In5GaAs3Bi3 (P3m1)

This crystal was derived from In5GaAs3Sb3 (P3m1; itself made from InAs by substitution) by replacing Sb by Bi.

Method
r2SCAN: meta-GGA DFT (our DFT code), gave the structure
PBEsol: plane-wave DFT (our DFT code), relaxed for itself

Computing times, on virtual CPUs of a shared AMD EPYC server
Method | k-points | One run
r2SCAN (our DFT code) | 8×8×2 | 2.1 min on 1 CPU
PBEsol (our DFT code) | 8×8×2 | 74 s on 1 CPU
HSE06 (VASP) | 8×8×2 | not given
One run is the wall time to compute the 12-atom cell from scratch, at fixed geometry with those k-points, plus any analysis of its bands, orbitals and charges, which differs between methods. HSE06 (VASP) takes its exact exchange from every second k-point along each axis.

For the thermal conductivity, force constants were fitted to randomly displaced supercells, with k-meshes of their own, for the phonons' Boltzmann equation with three-phonon, four-phonon and isotope scattering. The crystal is perfect, ordered and at its 0 K volume, and conduction and scattering by electrons are left out. With r2SCAN or PBEsol, half of about 90 measured crystals came within a fifth and nine in ten within a factor of 2, not counting the softest and most anharmonic, for which no value is given. Heat that tunnels between modes is added, by Wigner's formula. Where a gap was too narrow for Born charges, long-range dipole forces are left out, which in tests changed a value by up to about 10%. Where vibrations are sensitive to thermal motion, as here, PBEsol has typically come out a sixth too low. A random alloy can conduct several times less than an ordered one, and tens of times less if its masses differ widely. A learned potential lacks long-range dipole forces, and is typically 10 to 25% from DFT.

Structure
The crystal is trigonal (P3m1). Its primitive cell in POSCAR format:
In5GaAs3Bi3
1.0
4.492 0 0
-2.246 3.8902 0
0 0 22.2021
Ga As In Bi
1 3 5 3
Direct
0.3333 0.6667 0.5499
0 0 0.5207
0.3333 0.6667 0.661
0.6667 0.3333 0.8165
0.3333 0.6667 0.0353
0.6667 0.3333 0.2188
0 0 0.4019
0.6667 0.3333 0.6964
0 0 0.8515
0 0 0.9833
0.3333 0.6667 0.1659
0.6667 0.3333 0.3487

Properties
Property | Method and value
Formation energy (eV/atom) | r2SCAN gives −0.159, PBEsol gives −0.013
Volume per atom (Å³) | r2SCAN gives 32.33, PBEsol gives 31.88
Mean lattice thermal conductivity at 300 K (W/(m K)) | r2SCAN gives 1.67
Bulk modulus (GPa) | PBEsol gives 44

It has no band gap in r2SCAN. With a new fit of force constants to other supercells, with denser k-meshes, and a denser mesh of phonons, r2SCAN gives a mean lattice thermal conductivity at 300 K of 1.85 W/(m K). The machine-learned potential PET-MAD-S 1.6 disagrees on the mean lattice thermal conductivity at 300 K, giving 3.14 W/(m K).

Stability
At 0 K, r2SCAN finds no imaginary vibration at the zone centre, though PBEsol finds a vibration that is very soft or unstable.